Relaxed structures: Al4N3P

One point defect at a time was put into Al4N3P: N vacancy (site 1 of 2); N interstitial. The perfect cell has 32 atoms. Its lattice was held, and the atoms relaxed.

A neutral N vacancy (site 1 of 2) in Al4N3P (Amm2), 32-atom cell, relaxed in PBEsol (VASP):
{"group": "Imm2", "cell": {"a": 6.651, "b": 13.048, "c": 9.311}, "sites": [["Al", "4c", 0.2169, 0, 0.7191], ["Al", "4c", 0.221, 0.5, 0.7381], ["Al", "4d", 0, 0.1209, 0.534], ["Al", "4d", 0, 0.1293, 0.0192], ["Al", "4d", 0, 0.3722, 0.9968], ["Al", "4d", 0, 0.3746, 0.5263], ["Al", "8e", 0.2233, 0.2474, 0.7397], ["N", "2b", 0, 0.5, 0.8739], ["N", "4d", 0, 0.2446, 0.8752], ["N", "8e", 0.2421, 0.3712, 0.1201], ["N", "8e", 0.2429, 0.3735, 0.6303], ["P", "2a", 0, 0, 0.367], ["P", "2b", 0, 0.5, 0.3629], ["P", "4d", 0, 0.2462, 0.3723]]}

A neutral N interstitial in Al4N3P (Amm2), 32-atom cell, relaxed in PBEsol (VASP):
33
Lattice="0 -6.651 0 6.5238 -3.3255 4.6556 -6.5238 3.3255 4.6556" pbc="T T T"
P -0.001 -3.366 1.098
N 0 -0.065 1.26
Al 3.259 -5.113 2.425
Al -3.26 1.538 2.425
Al 3.275 -8.305 2.475
Al 0 -5.185 2.456
Al -3.275 -1.654 2.475
Al 0 -1.557 2.476
N -1.643 -4.995 3.479
N 1.643 -4.995 3.479
N 4.84 -4.862 3.473
N -1.636 -1.713 3.502
N 1.636 -1.713 3.503
N -4.84 1.789 3.473
N 4.786 -8.583 3.634
N -4.786 -1.931 3.635
Al 5.08 -6.688 3.945
Al -5.082 -0.037 3.947
Al 1.747 -6.675 4.372
Al -1.746 -0.024 4.372
Al -1.644 -3.344 4.685
Al 1.644 -3.344 4.685
Al -4.8 -3.442 4.808
Al 4.8 -3.443 4.808
P 3.56 -6.688 5.698
P 0 -6.506 5.725
N 0 -3.07 5.691
P -3.559 -0.037 5.698
N -3.174 -3.402 5.978
N 3.174 -3.402 5.978
Al 0 -1.626 7.109
N -0.001 -3.503 7.168
Al 0 -5.287 7.522
